Relaxed structures: TiC

Hydrostatic pressure was applied to TiC. The atoms and the lattice relaxed at each pressure.

TiC (Fm-3m), at 4 GPa, relaxed in PBEsol (VASP):
{"group": "Fm-3m", "cell": {"a": 4.274}, "sites": [["C", "4b", 0, 0, 0.5], ["Ti", "4a", 0, 0, 0]]}

TiC (Fm-3m), at 8 GPa, relaxed in PBEsol (VASP):
{"group": "Fm-3m", "cell": {"a": 4.254}, "sites": [["C", "4b", 0, 0, 0.5], ["Ti", "4a", 0, 0, 0]]}
